Computed properties of Ag3Sn4 (C2/m)

The starting structure is a calculated one from the Alexandria database (agm003289460).

Structure relaxed by r2SCAN in our DFT code. Relaxed separately: PBEsol (our DFT code) and the machine-learned potential SevenNet-l3i5.

Computing times, on virtual CPUs of a shared AMD EPYC server
Method | k-points | One run
r2SCAN (our DFT code) | 10×10×7 | 2 min on 2 CPUs
r2SCAN (VASP) | 10×10×7 | not given
PBEsol (our DFT code) | 10×10×7 | 2.4 min on 1 CPU
r2SCAN+SOC (our DFT code) | 10×10×7 | 2.2 min on 8 CPUs
HLE17 (VASP) | 10×10×7 | not given
HSE06 (our DFT code) | 10×10×7 | 96 s on 16 CPUs
HSE12s (our DFT code) | 10×10×7 | 81 s on 16 CPUs
SevenNet-l3i5 | n/a | under 1 s on 1 CPU
One run is the wall time to compute the 7-atom cell from scratch, at fixed geometry with those k-points, plus any analysis of its bands, orbitals and charges, which differs between methods.

The density of states is a broadened average over interpolated bands, and can be 20% or more from the value at the Fermi level itself.

{"space_group": "C2/m (No. 12)", "abc_angstrom": [13.261, 4.431, 5.877], "angles": [90, 108.08, 90], "sites": [["Ag", "2a", 0, 0, 0], ["Ag", "4i", 0.2145, 0, 0.3364], ["Sn", "4i", 0.1752, 0, 0.8195], ["Sn", "4i", 0.5602, 0, 0.3238]]}

Formation energy (eV/atom): r2SCAN gives 0.105, PBEsol gives −0.021, SevenNet-l3i5 gives 0.016
Volume per atom (Å³): r2SCAN gives 23.45, PBEsol gives 22.73, SevenNet-l3i5 gives 24.17
Bulk modulus (GPa): PBEsol gives 72, SevenNet-l3i5 gives 55
Density of states at E_F (states/eV per atom): r2SCAN gives 0.36, PBEsol gives 0.37
Shear modulus (GPa): PBEsol gives 19, SevenNet-l3i5 gives 5
Debye temperature from elasticity (K): PBEsol gives 177, SevenNet-l3i5 gives 98
Highest phonon at Γ (cm⁻¹): PBEsol gives 157, SevenNet-l3i5 gives 136

It has no band gap in r2SCAN. It has none in HSE06 or HSE12s either.

At 0 K, PBEsol finds no imaginary vibration at the zone centre, though SevenNet-l3i5 finds a vibration that is very soft or unstable. In r2SCAN it is unstable against its elements.